Computed properties of Sn7Si2C (R3m)

This crystal was derived from Ge7Si2C (R3m; itself made from Ge by substitution) by replacing Ge by Sn.

How was it computed?
The geometry is from r2SCAN (VASP, 520 eV cutoff) under symmetry constraints. Single-point runs followed with the hybrid HSE06 (VASP). Values from PBEsol (VASP) follow a separate relaxation.

Computing times, on virtual CPUs of a shared Intel Xeon server
Method | k-points | One run
r2SCAN (VASP) | 8×8×8 | 3.9 min on 8 CPUs
PBEsol (VASP) | 8×8×8 | 2.8 min on 8 CPUs
MS2 (VASP) | 8×8×8 | 12 min on 2 CPUs
HSE06 (VASP) | 8×8×8 | 4.7 h on 16 CPUs
One run is the wall time to compute the 10-atom cell from scratch, at fixed geometry with those k-points, plus any analysis of its bands, orbitals and charges, which differs between methods. HSE06 (VASP) takes its exact exchange from every second k-point along each axis.

A machine-learned potential finds that this structure, once disturbed, distorts and gains at least 266 meV per atom. The formation energy's elemental references include diamond-cubic C. HSE06 tends to make a metal's bands too wide and its moments too large, so a GGA is often nearer to measurement. The density of states is a broadened average over interpolated bands, and can be 20% or more from the value at the Fermi level itself.

Where are the atoms?
data_Sn7Si2C
_symmetry_space_group_name_H-M 'R3m'
_symmetry_Int_Tables_number 160
_cell_length_a 4.31
_cell_length_b 4.31
_cell_length_c 53.444
_cell_angle_alpha 90
_cell_angle_beta 90
_cell_angle_gamma 120
loop_
_atom_site_label
_atom_site_fract_x
_atom_site_fract_y
_atom_site_fract_z
C1 0 0 0.5461
Si1 0 0 0.8067
Si2 0 0 0.2047
Sn1 0 0 0.9952
Sn2 0 0 0.3504
Sn3 0 0 0.4029
Sn4 0 0 0.7583
Sn5 0 0 0.156
Sn6 0 0 0.5868
Sn7 0 0 0.9429

What is known of its stability?
At 0 K, the machine-learned potential PET-OMat-S finds it unstable, with imaginary vibration at the zone centre (down to 146i cm⁻¹). In r2SCAN it is unstable against its elements.

What does the calculation predict?
Property | Method and value
Formation energy (eV/atom) | r2SCAN gives 0.568, PBEsol gives 0.544
Volume per atom (Å³) | r2SCAN gives 28.66, PBEsol gives 28.08
Density of states at E_F (states/eV per atom) | r2SCAN gives 0.24, HSE06 gives 0.17, PBEsol gives 0.30

It has no band gap in r2SCAN. It has none in HSE06 either. The tight-binding model GFN1-xTB has no result, as its cell changes shape by over a third as it relaxes.